Relaxed structures: Ir3PtGe4

In Ir3PtGe4, one Ge atom in 16 (next to 4 Ir and 2 Pt) was replaced by Al, As or Sb. All runs used one cell of 32 atoms, in which the atoms and the lattice relaxed.

Al substituting for Ge (next to 4 Ir and 2 Pt) in Ir3PtGe4 (Pm), 1 in 16, relaxed in r2SCAN:
32
Lattice="-5.5408 0 -6.3003 5.615 0 -6.3114 5.5779 -7.1634 -0.0055" pbc="T T T"
Ge 1.778 -1.769 -11.84
Ge 3.933 -3.578 -10.858
Ir 5.646 -5.347 -10.03
Ir 0.068 -1.817 -10.024
Pt 2.843 -5.372 -9.468
Pt 2.836 -1.799 -9.472
Ge 1.054 -3.594 -8.61
Ge 1.057 0 -8.647
Ge 4.564 -5.371 -7.654
Ge 4.568 -1.786 -7.684
Ge -1.014 -1.792 -7.648
Ir -2.767 0 -6.87
Ir 2.822 0 -6.862
Ir 2.818 -3.578 -6.847
Ir 0.029 -3.597 -6.309
Ir 5.607 -3.566 -6.314
Ir 0.022 0 -6.317
Ge 7.287 -5.377 -5.556
Ge 1.709 -1.787 -5.551
Ge 1.741 -5.395 -5.535
Ge 3.896 -3.586 -4.552
Al -1.705 0 -4.534
Ge 3.912 0 -4.545
Ir 5.596 -5.342 -3.745
Ir 0.018 -1.822 -3.739
Pt 2.799 -5.364 -3.166
Pt 2.805 -1.791 -3.162
Ge 0.994 0 -2.364
Ge 1.017 -3.57 -2.304
Ge 4.531 -5.377 -1.378
Ir 2.781 -3.585 -0.541
Ir -0.013 0 -0.017

Al substituting for Ge (next to 4 Ir and 2 Pt) in Ir3PtGe4 (Pm), 1 in 16, relaxed in PBEsol:
32
Lattice="-5.526 0 -6.2664 5.5926 0 -6.2709 5.5593 -7.1351 -0.0022" pbc="T T T"
Ge 1.776 -1.762 -11.772
Ge 3.898 -3.565 -10.789
Ir 5.601 -5.325 -9.985
Ir 0.042 -1.81 -9.983
Pt 2.808 -5.352 -9.392
Pt 2.8 -1.793 -9.394
Ge 1.043 -3.577 -8.563
Ge 1.042 0 -8.601
Ge 4.551 -5.35 -7.603
Ge -1.009 -1.785 -7.601
Ge 4.553 -1.78 -7.633
Ir -2.743 0 -6.854
Ir 2.825 -3.563 -6.827
Ir 2.828 0 -6.84
Ir 0.045 -3.584 -6.255
Ir 5.604 -3.551 -6.257
Ir -5.52 0 -6.267
Ir 0.039 0 -6.261
Ge 1.743 -5.373 -5.503
Ge 7.271 -5.355 -5.519
Ge 1.711 -1.78 -5.517
Ge 3.865 -3.57 -4.52
Al -1.71 0 -4.503
Ge 3.886 0 -4.509
Ir 5.557 -5.314 -3.733
Ir -0.003 -1.821 -3.731
Pt 2.767 -5.342 -3.126
Pt 2.774 -1.783 -3.123
Ge 0.984 0 -2.357
Ge 1.01 -3.558 -2.295
Ge 4.52 -5.355 -1.364
Ir 2.792 -3.572 -0.558

Al substituting for Ge (next to 4 Ir and 2 Pt) in Ir3PtGe4 (Pm), 1 in 16, relaxed in HSE06:
32
Lattice="-5.5628 0 -6.3269 5.6325 0 -6.3338 5.5977 -7.0133 -0.0034" pbc="T T T"
Ge 1.793 -1.73 -11.861
Ge 3.922 -3.498 -10.927
Ir 5.662 -5.223 -10.08
Ir 0.064 -1.79 -10.076
Pt 2.853 -5.26 -9.488
Pt 2.843 -1.764 -9.487
Ge 1.037 0 -8.664
Ge 1.045 -3.517 -8.616
Ge 4.594 -5.262 -7.704
Ge -1.004 -1.752 -7.7
Ge 4.598 -1.749 -7.732
Ir 2.823 -3.507 -6.883
Ir -2.788 0 -6.909
Ir 2.824 0 -6.902
Ir 0.024 -3.521 -6.326
Ir 5.621 -3.493 -6.33
Ir 0.018 0 -6.337
Ir 5.614 0 -6.343
Ge 7.327 -5.264 -5.552
Ge 1.758 -5.284 -5.531
Ge 1.729 -1.75 -5.548
Ge 3.887 -3.515 -4.597
Al -1.716 0 -4.577
Ge 3.91 0 -4.587
Ir 5.62 -5.215 -3.765
Ir 0.022 -1.799 -3.762
Pt 2.808 -5.25 -3.157
Pt 2.818 -1.753 -3.158
Ge 0.984 0 -2.357
Ge 1.01 -3.497 -2.286
Ge 4.563 -5.264 -1.402
Ir 2.788 -3.507 -0.553

As substituting for Ge (next to 4 Ir and 2 Pt) in Ir3PtGe4 (Pm), 1 in 16, relaxed in r2SCAN:
32
Lattice="-5.5354 0 -6.2725 5.603 0 -6.2777 5.5692 -7.2261 -0.0026" pbc="T T T"
Ge 1.724 -1.827 -11.821
Ge 3.923 -3.625 -10.791
Ir 5.632 -5.434 -9.997
Ir 0.063 -1.792 -9.994
Pt 2.834 -5.427 -9.407
Pt 2.838 -1.823 -9.399
Ge 1.037 -3.609 -8.614
Ge 1.043 0 -8.594
Ge 4.573 -5.421 -7.627
Ge -0.997 -1.805 -7.624
Ge 4.568 -1.807 -7.61
Ir 2.802 -3.616 -6.832
Ir -2.76 0 -6.803
Ir 2.8 0 -6.827
Ir 0.013 -3.607 -6.28
Ir 5.582 -3.619 -6.282
Ir 0.016 0 -6.264
Ir 5.59 0 -6.275
Ge 1.69 -5.399 -5.546
Ge 7.287 -5.415 -5.538
Ge 1.718 -1.811 -5.535
Ge 3.889 -3.601 -4.516
As -1.679 0 -4.513
Ge 3.883 0 -4.521
Ir 5.599 -5.434 -3.722
Ir 0.029 -1.792 -3.719
Pt 2.804 -5.403 -3.124
Pt 2.8 -1.799 -3.132
Ge 1.004 -3.617 -2.339
Ge 1.014 0 -2.31
Ge 4.534 -5.419 -1.335
Ir 2.768 -3.61 -0.557

As substituting for Ge (next to 4 Ir and 2 Pt) in Ir3PtGe4 (Pm), 1 in 16, relaxed in PBEsol:
32
Lattice="-5.5118 0 -6.2324 5.5787 0 -6.2373 5.5452 -7.2133 -0.0024" pbc="T T T"
Ir 0.074 0 -12.452
Ge 1.728 -1.823 -11.747
Ge 3.898 -3.618 -10.712
Ir 5.589 -5.424 -9.944
Ir 0.044 -1.789 -9.941
Pt 2.8 -5.418 -9.332
Pt 2.805 -1.819 -9.327
Ge 1.028 -3.606 -8.565
Ge 1.035 0 -8.546
Ge 4.555 -5.412 -7.572
Ge -0.99 -1.801 -7.57
Ge 4.55 -1.803 -7.556
Ir 2.809 -3.611 -6.806
Ir -2.728 0 -6.777
Ir 2.808 0 -6.803
Ir 0.031 -3.601 -6.225
Ir 5.576 -3.613 -6.228
Ir 0.036 0 -6.209
Ge 1.695 -5.39 -5.512
Ge 7.266 -5.405 -5.506
Ge 1.721 -1.808 -5.504
Ge 3.865 -3.596 -4.477
As -1.679 0 -4.477
Ge 3.857 0 -4.485
Ir 5.553 -5.427 -3.712
Ir 0.008 -1.786 -3.71
Pt 2.771 -5.394 -3.092
Pt 2.767 -1.796 -3.098
Ge 0.994 -3.608 -2.331
Ge 1.007 0 -2.302
Ge 4.517 -5.41 -1.321
Ir 2.775 -3.603 -0.571

As substituting for Ge (next to 4 Ir and 2 Pt) in Ir3PtGe4 (Pm), 1 in 16, relaxed in HSE06:
32
Lattice="-5.5429 0 -6.268 5.6119 0 -6.2744 5.5774 -7.1257 -0.0032" pbc="T T T"
Ge 1.742 -1.804 -11.8
Ge 3.914 -3.575 -10.8
Ir 5.641 -5.36 -10.004
Ir 0.063 -1.765 -10.001
Pt 2.839 -5.35 -9.382
Pt 2.848 -1.787 -9.382
Ge 1.025 -3.559 -8.599
Ge 1.031 0 -8.576
Ge 4.596 -5.345 -7.635
Ge -0.981 -1.781 -7.632
Ge 4.593 -1.783 -7.617
Ir 2.806 -3.563 -6.84
Ir -2.762 0 -6.804
Ir 2.804 0 -6.833
Ir 0.013 -3.554 -6.267
Ir 5.591 -3.571 -6.27
Ir 5.599 0 -6.26
Ir 0.013 0 -6.249
Ge 1.707 -5.322 -5.529
Ge 7.313 -5.342 -5.52
Ge 1.736 -1.784 -5.517
Ge 3.88 -3.55 -4.529
As -1.699 0 -4.526
Ge 3.871 0 -4.535
Ir 5.605 -5.364 -3.734
Ir 0.027 -1.762 -3.731
Pt 2.814 -5.339 -3.111
Pt 2.804 -1.776 -3.111
Ge 0.991 -3.567 -2.328
Ge 1.002 0 -2.293
Ge 4.559 -5.343 -1.346
Ir 2.772 -3.562 -0.569

Sb substituting for Ge (next to 4 Ir and 2 Pt) in Ir3PtGe4 (Pm), 1 in 16, relaxed in r2SCAN:
32
Lattice="-5.5562 0 -6.3109 5.6214 0 -6.3137 5.5888 -7.2517 -0.0014" pbc="T T T"
Ge 1.702 -1.833 -11.916
Ge 3.924 -3.65 -10.862
Ir 5.661 -5.429 -10.066
Ir 0.072 -1.823 -10.065
Pt 2.853 -5.455 -9.475
Pt 2.837 -1.917 -9.389
Ge 1.067 0 -8.685
Ge 1.041 -3.605 -8.616
Ge 4.575 -5.447 -7.689
Ge -1.014 -1.805 -7.687
Ge 4.59 -1.839 -7.634
Ir -2.806 0 -6.907
Ir 2.807 0 -6.858
Ir 2.815 -3.634 -6.85
Ir 0.037 0 -6.388
Ir 5.6 -3.667 -6.313
Ir 0.011 -3.585 -6.312
Ir 5.593 0 -6.34
Ge 1.67 -5.419 -5.603
Ge 7.317 -5.444 -5.565
Ge 1.728 -1.808 -5.564
Ge 3.891 -3.602 -4.549
Sb -1.703 0 -4.495
Ge 3.927 0 -4.545
Ir 5.645 -5.363 -3.725
Ir 0.056 -1.889 -3.724
Pt 2.82 -1.796 -3.162
Pt 2.804 -5.335 -3.076
Ge 0.988 0 -2.376
Ge 1.009 -3.647 -2.303
Ge 4.557 -5.413 -1.322
Ir 2.782 -3.618 -0.537

Sb substituting for Ge (next to 4 Ir and 2 Pt) in Ir3PtGe4 (Pm), 1 in 16, relaxed in PBEsol:
32
Lattice="-5.5354 0 -6.2707 5.5959 0 -6.2696 5.5657 -7.2367 0.0005" pbc="T T T"
Ge 1.702 -1.829 -11.838
Ge 3.891 -3.642 -10.782
Ir 5.614 -5.413 -10.01
Ir 0.049 -1.824 -10.01
Pt 2.817 -5.443 -9.393
Pt 2.802 -1.912 -9.313
Ge 1.028 -3.602 -8.562
Ge 1.056 0 -8.637
Ge 4.558 -5.436 -7.63
Ge -1.008 -1.8 -7.63
Ge 4.572 -1.833 -7.576
Ir -2.777 0 -6.881
Ir 2.82 -3.629 -6.823
Ir 2.815 0 -6.837
Ir 5.592 -3.66 -6.253
Ir 0.027 -3.576 -6.253
Ir 0.057 0 -6.325
Ge 1.671 -5.408 -5.568
Ge 7.297 -5.434 -5.53
Ge 1.731 -1.803 -5.531
Ge 3.861 -3.595 -4.511
Sb -1.707 0 -4.458
Ge 3.9 0 -4.505
Ir 5.602 -5.349 -3.713
Ir 0.037 -1.888 -3.713
Pt 2.787 -1.794 -3.123
Pt 2.772 -5.325 -3.043
Ge 0.977 0 -2.369
Ge 0.998 -3.635 -2.292
Ge 4.541 -5.404 -1.306
Ir 2.79 -3.608 -0.553
Ir -0.008 0 -0.009

Sb substituting for Ge (next to 4 Ir and 2 Pt) in Ir3PtGe4 (Pm), 1 in 16, relaxed in HSE06:
32
Lattice="-5.5634 0 -6.3032 5.6291 0 -6.3064 5.5962 -7.152 -0.0016" pbc="T T T"
Ge 1.717 -1.81 -11.888
Ge 3.915 -3.601 -10.868
Ir 5.666 -5.357 -10.068
Ir 0.07 -1.795 -10.066
Pt 2.855 -5.373 -9.444
Pt 2.844 -1.888 -9.365
Ge 1.059 0 -8.662
Ge 1.03 -3.553 -8.598
Ge 4.595 -5.376 -7.691
Ge -1.001 -1.776 -7.689
Ge 4.612 -1.815 -7.637
Ir 2.819 -3.584 -6.852
Ir -2.81 0 -6.901
Ir 2.813 0 -6.862
Ir 0.037 0 -6.362
Ir 5.609 -3.62 -6.3
Ir 0.013 -3.532 -6.298
Ir 5.601 0 -6.322
Ge 1.684 -5.342 -5.584
Ge 7.344 -5.371 -5.545
Ge 1.748 -1.781 -5.543
Ge 3.882 -3.551 -4.563
Ge 3.911 0 -4.555
Sb -1.718 0 -4.5
Ir 5.649 -5.288 -3.736
Ir 0.053 -1.864 -3.735
Pt 2.811 -5.264 -3.06
Pt 2.822 -1.779 -3.139
Ge 0.975 0 -2.362
Ge 0.997 -3.599 -2.293
Ge 4.579 -5.337 -1.332
Ir 2.786 -3.568 -0.547
